Relaxed structures: SiC

A uniaxial stress strained SiC along [1-100]. Positive strain is tensile. The atoms and the rest of the lattice relaxed, so that the only stress is the imposed one.

SiC (P3m1), -1% uniaxial strain along [1-100], relaxed in r2SCAN (VASP):
{"group": "Cm", "cell": {"a": 5.277, "b": 3.084, "c": 25.193, "beta": 90.0}, "sites": [["C", "2a", 0.0006, 0, 0.3251], ["C", "2a", 0.0006, 0, 0.5251], ["C", "2a", 0.0006, 0, 0.7252], ["C", "2a", 0.0006, 0, 0.125], ["C", "2a", 0.1653, 0.5, 0.4249], ["C", "2a", 0.1653, 0.5, 0.8251], ["C", "2a", 0.1653, 0.5, 0.0251], ["C", "2a", 0.33, 0, 0.9249], ["C", "2a", 0.3359, 0, 0.2248], ["C", "2a", 0.3359, 0, 0.6249], ["Si", "2a", 0.0014, 0, 0.1999], ["Si", "2a", 0.0014, 0, 0.6], ["Si", "2a", 0.1645, 0.5, 0.9], ["Si", "2a", 0.1662, 0.5, 0.5], ["Si", "2a", 0.1662, 0.5, 0.1], ["Si", "2a", 0.3309, 0, 0], ["Si", "2a", 0.335, 0, 0.2999], ["Si", "2a", 0.335, 0, 0.7], ["Si", "2a", 0.4997, 0.5, 0.4], ["Si", "2a", 0.4997, 0.5, 0.8001]]}

SiC (P3m1), -1% uniaxial strain along [1-100], relaxed in PBE (VASP):
{"group": "Cm", "cell": {"a": 5.306, "b": 3.101, "c": 25.332, "beta": 90.0}, "sites": [["C", "2a", 0.0005, 0, 0.2748], ["C", "2a", 0.0006, 0, 0.6749], ["C", "2a", 0.0006, 0, 0.4749], ["C", "2a", 0.0006, 0, 0.875], ["C", "2a", 0.1652, 0.5, 0.5751], ["C", "2a", 0.1653, 0.5, 0.1749], ["C", "2a", 0.1654, 0.5, 0.9749], ["C", "2a", 0.33, 0, 0.0751], ["C", "2a", 0.3359, 0, 0.3751], ["C", "2a", 0.3359, 0, 0.7752], ["Si", "2a", 0.0014, 0, 0.4], ["Si", "2a", 0.0014, 0, 0.8001], ["Si", "2a", 0.1645, 0.5, 0.1], ["Si", "2a", 0.1662, 0.5, 0.5], ["Si", "2a", 0.1662, 0.5, 0.9], ["Si", "2a", 0.3309, 0, 0], ["Si", "2a", 0.335, 0, 0.3], ["Si", "2a", 0.335, 0, 0.7001], ["Si", "2a", 0.4997, 0.5, 0.6], ["Si", "2a", 0.4997, 0.5, 0.1999]]}

SiC (P3m1), +1% uniaxial strain along [1-100], relaxed in r2SCAN (VASP):
{"group": "Cm", "cell": {"a": 5.383, "b": 3.071, "c": 25.159, "beta": 90.0}, "sites": [["C", "2a", 0.0005, 0, 0.2749], ["C", "2a", 0.0005, 0, 0.675], ["C", "2a", 0.0005, 0, 0.4749], ["C", "2a", 0.0006, 0, 0.8751], ["C", "2a", 0.1636, 0.5, 0.0752], ["C", "2a", 0.169, 0.5, 0.7753], ["C", "2a", 0.169, 0.5, 0.3752], ["C", "2a", 0.3321, 0, 0.5752], ["C", "2a", 0.3321, 0, 0.175], ["C", "2a", 0.3321, 0, 0.9749], ["Si", "2a", 0.0013, 0, 0.8], ["Si", "2a", 0.0013, 0, 0.3999], ["Si", "2a", 0.1645, 0.5, 0.9999], ["Si", "2a", 0.1681, 0.5, 0.2999], ["Si", "2a", 0.1681, 0.5, 0.7], ["Si", "2a", 0.3313, 0, 0.1], ["Si", "2a", 0.3329, 0, 0.4999], ["Si", "2a", 0.3329, 0, 0.8999], ["Si", "2a", 0.4997, 0.5, 0.1998], ["Si", "2a", 0.4997, 0.5, 0.5999]]}

SiC (P3m1), +1% uniaxial strain along [1-100], relaxed in PBE (VASP):
{"group": "Cm", "cell": {"a": 5.413, "b": 3.088, "c": 25.293, "beta": 90.0}, "sites": [["C", "2a", 0.0005, 0, 0.7251], ["C", "2a", 0.0005, 0, 0.325], ["C", "2a", 0.0005, 0, 0.5251], ["C", "2a", 0.0006, 0, 0.1249], ["C", "2a", 0.1636, 0.5, 0.9248], ["C", "2a", 0.169, 0.5, 0.6248], ["C", "2a", 0.169, 0.5, 0.2247], ["C", "2a", 0.332, 0, 0.4248], ["C", "2a", 0.3321, 0, 0.825], ["C", "2a", 0.3322, 0, 0.025], ["Si", "2a", 0.0013, 0, 0.6001], ["Si", "2a", 0.0013, 0, 0.2], ["Si", "2a", 0.1645, 0.5, 0.0001], ["Si", "2a", 0.1681, 0.5, 0.7001], ["Si", "2a", 0.1681, 0.5, 0.3], ["Si", "2a", 0.3313, 0, 0.9001], ["Si", "2a", 0.3329, 0, 0.5001], ["Si", "2a", 0.3329, 0, 0.1001], ["Si", "2a", 0.4997, 0.5, 0.4001], ["Si", "2a", 0.4997, 0.5, 0.8002]]}

SiC (P3m1), +2% uniaxial strain along [1-100], relaxed in r2SCAN (VASP):
{"group": "Cm", "cell": {"a": 5.437, "b": 3.066, "c": 25.14, "beta": 90.0}, "sites": [["C", "2a", 0.001, 0, 0.475], ["C", "2a", 0.001, 0, 0.2749], ["C", "2a", 0.001, 0, 0.675], ["C", "2a", 0.001, 0, 0.8751], ["C", "2a", 0.1609, 0.5, 0.0753], ["C", "2a", 0.1711, 0.5, 0.7753], ["C", "2a", 0.1711, 0.5, 0.3752], ["C", "2a", 0.3309, 0, 0.5753], ["C", "2a", 0.331, 0, 0.1751], ["C", "2a", 0.331, 0, 0.975], ["Si", "2a", 0.0026, 0, 0.8], ["Si", "2a", 0.0026, 0, 0.3998], ["Si", "2a", 0.1626, 0.5, 0.9999], ["Si", "2a", 0.1694, 0.5, 0.2998], ["Si", "2a", 0.1694, 0.5, 0.7], ["Si", "2a", 0.3294, 0, 0.0999], ["Si", "2a", 0.3326, 0, 0.4999], ["Si", "2a", 0.3326, 0, 0.8998], ["Si", "2a", 0.4994, 0.5, 0.1998], ["Si", "2a", 0.4994, 0.5, 0.5999]]}

SiC (P3m1), +2% uniaxial strain along [1-100], relaxed in PBE (VASP):
{"group": "Cm", "cell": {"a": 5.467, "b": 3.083, "c": 25.273, "beta": 90.0}, "sites": [["C", "2a", 0.0009, 0, 0.325], ["C", "2a", 0.001, 0, 0.7251], ["C", "2a", 0.001, 0, 0.525], ["C", "2a", 0.0011, 0, 0.1249], ["C", "2a", 0.1609, 0.5, 0.9247], ["C", "2a", 0.1711, 0.5, 0.6248], ["C", "2a", 0.1711, 0.5, 0.2247], ["C", "2a", 0.3308, 0, 0.4247], ["C", "2a", 0.331, 0, 0.8249], ["C", "2a", 0.3311, 0, 0.025], ["Si", "2a", 0.0025, 0, 0.6002], ["Si", "2a", 0.0026, 0, 0.2], ["Si", "2a", 0.1626, 0.5, 0.0001], ["Si", "2a", 0.1694, 0.5, 0.3001], ["Si", "2a", 0.1694, 0.5, 0.7002], ["Si", "2a", 0.3295, 0, 0.9001], ["Si", "2a", 0.3325, 0, 0.5001], ["Si", "2a", 0.3326, 0, 0.1002], ["Si", "2a", 0.4994, 0.5, 0.4001], ["Si", "2a", 0.4995, 0.5, 0.8002]]}

SiC (P3m1), +2% uniaxial strain along [1-100], other dimensions held, relaxed in r2SCAN (VASP):
{"group": "Cm", "cell": {"a": 5.437, "b": 3.077, "c": 25.177, "beta": 90.0}, "sites": [["C", "2a", 0.0008, 0, 0.7251], ["C", "2a", 0.0008, 0, 0.525], ["C", "2a", 0.0009, 0, 0.325], ["C", "2a", 0.0009, 0, 0.1249], ["C", "2a", 0.1618, 0.5, 0.9247], ["C", "2a", 0.1704, 0.5, 0.2247], ["C", "2a", 0.1704, 0.5, 0.6248], ["C", "2a", 0.3313, 0, 0.4247], ["C", "2a", 0.3313, 0, 0.8249], ["C", "2a", 0.3314, 0, 0.025], ["Si", "2a", 0.0022, 0, 0.2], ["Si", "2a", 0.0022, 0, 0.6002], ["Si", "2a", 0.1633, 0.5, 0.0001], ["Si", "2a", 0.1689, 0.5, 0.7002], ["Si", "2a", 0.169, 0.5, 0.3], ["Si", "2a", 0.33, 0, 0.9001], ["Si", "2a", 0.3327, 0, 0.5001], ["Si", "2a", 0.3327, 0, 0.1002], ["Si", "2a", 0.4995, 0.5, 0.8002], ["Si", "2a", 0.4995, 0.5, 0.4001]]}

SiC (P3m1), +2% uniaxial strain along [1-100], other dimensions held, relaxed in PBE (VASP):
{"group": "Cm", "cell": {"a": 5.467, "b": 3.094, "c": 25.313, "beta": 90.0}, "sites": [["C", "2a", 0.0008, 0, 0.325], ["C", "2a", 0.0008, 0, 0.525], ["C", "2a", 0.0008, 0, 0.7251], ["C", "2a", 0.0009, 0, 0.1249], ["C", "2a", 0.1619, 0.5, 0.9247], ["C", "2a", 0.1704, 0.5, 0.6248], ["C", "2a", 0.1704, 0.5, 0.2247], ["C", "2a", 0.3312, 0, 0.4247], ["C", "2a", 0.3314, 0, 0.8249], ["C", "2a", 0.3315, 0, 0.025], ["Si", "2a", 0.0021, 0, 0.6002], ["Si", "2a", 0.0021, 0, 0.2], ["Si", "2a", 0.1633, 0.5, 0.0001], ["Si", "2a", 0.1689, 0.5, 0.3001], ["Si", "2a", 0.169, 0.5, 0.7002], ["Si", "2a", 0.3302, 0, 0.9001], ["Si", "2a", 0.3326, 0, 0.5001], ["Si", "2a", 0.3327, 0, 0.1002], ["Si", "2a", 0.4995, 0.5, 0.4001], ["Si", "2a", 0.4996, 0.5, 0.8002]]}
